Relaxed structures: Cd2Re2O7

In Cd2Re2O7, every Re atom was replaced by Mn, Nb or Ta. Each began in the structure of Cd2Re2O7, and the atoms and the lattice relaxed within its symmetry.

Cd2Re2O7 (Fd-3m), spin-polarized, relaxed in WC (SIESTA):
{"group": "Fd-3m", "origin": 2, "cell": {"a": 10.246}, "sites": [["Cd", "16d", 0, 0, 0.5], ["O", "8b", 0.125, 0.125, 0.625], ["O", "48f", 0.0652, 0.375, 0.375], ["Re", "16c", 0, 0, 0]]}

Cd2Mn2O7 (Fd-3m), spin-polarized, relaxed in WC (SIESTA):
{"group": "Fd-3m", "origin": 2, "cell": {"a": 9.789}, "sites": [["Cd", "16d", 0, 0, 0.5], ["Mn", "16c", 0, 0, 0], ["O", "8b", 0.125, 0.125, 0.625], ["O", "48f", 0.0676, 0.375, 0.375]]}

Cd2Nb2O7 (Fd-3m), unstable to distortion according to a learned potential, relaxed in WC (SIESTA):
{"group": "Fd-3m", "origin": 2, "cell": {"a": 10.385}, "sites": [["Cd", "16d", 0, 0, 0.5], ["Nb", "16c", 0, 0, 0], ["O", "8b", 0.125, 0.125, 0.625], ["O", "48f", 0.0688, 0.375, 0.375]]}

Cd2Ta2O7 (Fd-3m), relaxed in WC (SIESTA):
{"group": "Fd-3m", "origin": 2, "cell": {"a": 10.381}, "sites": [["Cd", "16d", 0, 0, 0.5], ["O", "8b", 0.125, 0.125, 0.625], ["O", "48f", 0.0683, 0.375, 0.375], ["Ta", "16c", 0, 0, 0]]}

Cd2Nb2O7 (Fd-3m), held on the lattice of Cd2Re2O7, relaxed in PBEsol (VASP):
{"group": "Fd-3m", "origin": 2, "cell": {"a": 10.267}, "sites": [["Cd", "16d", 0, 0, 0.5], ["Nb", "16c", 0, 0, 0], ["O", "8b", 0.125, 0.125, 0.625], ["O", "48f", 0.07, 0.375, 0.375]]}

Cd2Nb2O7 (Fd-3m), held on the lattice of Cd2Re2O7, relaxed in WC (SIESTA):
{"group": "Fd-3m", "origin": 2, "cell": {"a": 10.246}, "sites": [["Cd", "16d", 0, 0, 0.5], ["Nb", "16c", 0, 0, 0], ["O", "8b", 0.125, 0.125, 0.625], ["O", "48f", 0.0715, 0.375, 0.375]]}
